Relaxed structures: W3GeSi5

Biaxial strain was applied to W3GeSi5 in the (001) plane. Positive strain is tensile. Indices refer to the conventional cell of the ordered crystal (Imm2). On the tetragonal axes of the simpler crystal in which Si and Ge aren't told apart, (001) is of the type {001}. The atoms and the rest of the lattice relaxed, so that the only stress is the imposed one.

W3GeSi5 (Imm2), -1.6% biaxial strain in the (001) plane, relaxed in PBE (VASP):
{"group": "Imm2", "cell": {"a": 3.197, "b": 9.602, "c": 7.982}, "sites": [["Ge", "2a", 0, 0, 0.333], ["Si", "2a", 0, 0, 0.6682], ["Si", "4d", 0, 0.3302, 0.6628], ["Si", "4d", 0, 0.3333, 0.3348], ["W", "2a", 0, 0, 0.9972], ["W", "4d", 0, 0.3315, 0.0032]]}

W3GeSi5 (Imm2), -0.8% biaxial strain in the (001) plane, relaxed in PBE (VASP):
{"group": "Imm2", "cell": {"a": 3.223, "b": 9.68, "c": 7.955}, "sites": [["Ge", "2a", 0, 0, 0.3333], ["Si", "2a", 0, 0, 0.6679], ["Si", "4d", 0, 0.33, 0.6627], ["Si", "4d", 0, 0.3334, 0.3351], ["W", "2a", 0, 0, 0.9972], ["W", "4d", 0, 0.3314, 0.0031]]}

W3GeSi5 (Imm2), +0.8% biaxial strain in the (001) plane, relaxed in PBE (VASP):
{"group": "Imm2", "cell": {"a": 3.275, "b": 9.836, "c": 7.909}, "sites": [["Ge", "2a", 0, 0, 0.3338], ["Si", "2a", 0, 0, 0.6675], ["Si", "4d", 0, 0.3298, 0.6626], ["Si", "4d", 0, 0.3337, 0.3354], ["W", "2a", 0, 0, 0.9971], ["W", "4d", 0, 0.3312, 0.0028]]}

W3GeSi5 (Imm2), +1.6% biaxial strain in the (001) plane, relaxed in PBE (VASP):
{"group": "Imm2", "cell": {"a": 3.301, "b": 9.914, "c": 7.889}, "sites": [["Ge", "2a", 0, 0, 0.334], ["Si", "2a", 0, 0, 0.6673], ["Si", "4d", 0, 0.3296, 0.6625], ["Si", "4d", 0, 0.3338, 0.3355], ["W", "2a", 0, 0, 0.9971], ["W", "4d", 0, 0.331, 0.0027]]}

W3GeSi5 (Imm2), +1.6% biaxial strain in the (001) plane, other dimensions held, relaxed in PBE (VASP):
{"group": "Imm2", "cell": {"a": 3.301, "b": 9.914, "c": 7.931}, "sites": [["Ge", "2a", 0, 0, 0.3341], ["Si", "2a", 0, 0, 0.6673], ["Si", "4d", 0, 0.3296, 0.6623], ["Si", "4d", 0, 0.3337, 0.3357], ["W", "2a", 0, 0, 0.997], ["W", "4d", 0, 0.3311, 0.0029]]}
